Relaxed structures: Fe14CoCd

Biaxial strain was applied to Fe14CoCd in the (001) plane. Positive strain is tensile. Indices refer to the conventional cell of the ordered crystal (Cmmm). The atoms and the rest of the lattice relaxed, so that the only stress is the imposed one.

Fe14CoCd (Cmmm), spin-polarized, relaxed in r2SCAN (VASP):
{"group": "Cmmm", "cell": {"a": 5.827, "b": 8.256, "c": 8.113}, "sites": [["Cd", "2d", 0, 0, 0.5], ["Co", "2c", 0, 0.5, 0.5], ["Fe", "2a", 0, 0, 0], ["Fe", "2b", 0, 0.5, 0], ["Fe", "4e", 0.25, 0.25, 0], ["Fe", "4f", 0.25, 0.25, 0.5], ["Fe", "8n", 0, 0.2475, 0.247], ["Fe", "8o", 0.2367, 0.5, 0.2424]]}

Fe14CoCd (Cmmm), -1.2% biaxial strain in the (001) plane, spin-polarized, relaxed in r2SCAN (VASP):
{"group": "Cmmm", "cell": {"a": 5.757, "b": 8.154, "c": 8.182}, "sites": [["Cd", "2d", 0, 0, 0.5], ["Co", "2c", 0, 0.5, 0.5], ["Fe", "2a", 0, 0, 0], ["Fe", "2b", 0, 0.5, 0], ["Fe", "4e", 0.25, 0.25, 0], ["Fe", "4f", 0.25, 0.25, 0.5], ["Fe", "8n", 0, 0.2474, 0.2472], ["Fe", "8o", 0.2377, 0.5, 0.2429]]}

Fe14CoCd (Cmmm), -1.2% biaxial strain in the (001) plane, spin-polarized, relaxed in PBEsol (VASP):
{"group": "Cmmm", "cell": {"a": 5.607, "b": 7.967, "c": 8.079}, "sites": [["Cd", "2d", 0, 0, 0.5], ["Co", "2c", 0, 0.5, 0.5], ["Fe", "2a", 0, 0, 0], ["Fe", "2b", 0, 0.5, 0], ["Fe", "4e", 0.25, 0.25, 0], ["Fe", "4f", 0.25, 0.25, 0.5], ["Fe", "8n", 0, 0.2488, 0.2484], ["Fe", "8o", 0.2417, 0.5, 0.2403]]}

Fe14CoCd (Cmmm), +1.2% biaxial strain in the (001) plane, spin-polarized, relaxed in r2SCAN (VASP):
{"group": "Cmmm", "cell": {"a": 5.897, "b": 8.352, "c": 8.037}, "sites": [["Cd", "2d", 0, 0, 0.5], ["Co", "2c", 0, 0.5, 0.5], ["Fe", "2a", 0, 0, 0], ["Fe", "2b", 0, 0.5, 0], ["Fe", "4e", 0.25, 0.25, 0], ["Fe", "4f", 0.25, 0.25, 0.5], ["Fe", "8n", 0, 0.2477, 0.2466], ["Fe", "8o", 0.2359, 0.5, 0.2419]]}

Fe14CoCd (Cmmm), +1.2% biaxial strain in the (001) plane, spin-polarized, relaxed in PBEsol (VASP):
{"group": "Cmmm", "cell": {"a": 5.743, "b": 8.161, "c": 7.931}, "sites": [["Cd", "2d", 0, 0, 0.5], ["Co", "2c", 0, 0.5, 0.5], ["Fe", "2a", 0, 0, 0], ["Fe", "2b", 0, 0.5, 0], ["Fe", "4e", 0.25, 0.25, 0], ["Fe", "4f", 0.25, 0.25, 0.5], ["Fe", "8n", 0, 0.2488, 0.2476], ["Fe", "8o", 0.2396, 0.5, 0.2405]]}

Fe14CoCd (Cmmm), +2.4% biaxial strain in the (001) plane, spin-polarized, relaxed in r2SCAN (VASP):
{"group": "Cmmm", "cell": {"a": 5.967, "b": 8.451, "c": 7.964}, "sites": [["Cd", "2d", 0, 0, 0.5], ["Co", "2c", 0, 0.5, 0.5], ["Fe", "2a", 0, 0, 0], ["Fe", "2b", 0, 0.5, 0], ["Fe", "4e", 0.25, 0.25, 0], ["Fe", "4f", 0.25, 0.25, 0.5], ["Fe", "8n", 0, 0.248, 0.246], ["Fe", "8o", 0.2351, 0.5, 0.2414]]}

Fe14CoCd (Cmmm), +2.4% biaxial strain in the (001) plane, spin-polarized, relaxed in PBEsol (VASP):
{"group": "Cmmm", "cell": {"a": 5.812, "b": 8.258, "c": 7.857}, "sites": [["Cd", "2d", 0, 0, 0.5], ["Co", "2c", 0, 0.5, 0.5], ["Fe", "2a", 0, 0, 0], ["Fe", "2b", 0, 0.5, 0], ["Fe", "4e", 0.25, 0.25, 0], ["Fe", "4f", 0.25, 0.25, 0.5], ["Fe", "8n", 0, 0.249, 0.2471], ["Fe", "8o", 0.2383, 0.5, 0.2405]]}

Fe14CoCd (Cmmm), +2.4% biaxial strain in the (001) plane, other dimensions held, spin-polarized, relaxed in r2SCAN (VASP):
{"group": "Cmmm", "cell": {"a": 5.967, "b": 8.451, "c": 8.11}, "sites": [["Cd", "2d", 0, 0, 0.5], ["Co", "2c", 0, 0.5, 0.5], ["Fe", "2a", 0, 0, 0], ["Fe", "2b", 0, 0.5, 0], ["Fe", "4e", 0.25, 0.25, 0], ["Fe", "4f", 0.25, 0.25, 0.5], ["Fe", "8n", 0, 0.2477, 0.2461], ["Fe", "8o", 0.2351, 0.5, 0.2415]]}

Fe14CoCd (Cmmm), +2.4% biaxial strain in the (001) plane, other dimensions held, spin-polarized, relaxed in PBEsol (VASP):
{"group": "Cmmm", "cell": {"a": 5.812, "b": 8.258, "c": 8.004}, "sites": [["Cd", "2d", 0, 0, 0.5], ["Co", "2c", 0, 0.5, 0.5], ["Fe", "2a", 0, 0, 0], ["Fe", "2b", 0, 0.5, 0], ["Fe", "4e", 0.25, 0.25, 0], ["Fe", "4f", 0.25, 0.25, 0.5], ["Fe", "8n", 0, 0.249, 0.2471], ["Fe", "8o", 0.2383, 0.5, 0.2409]]}
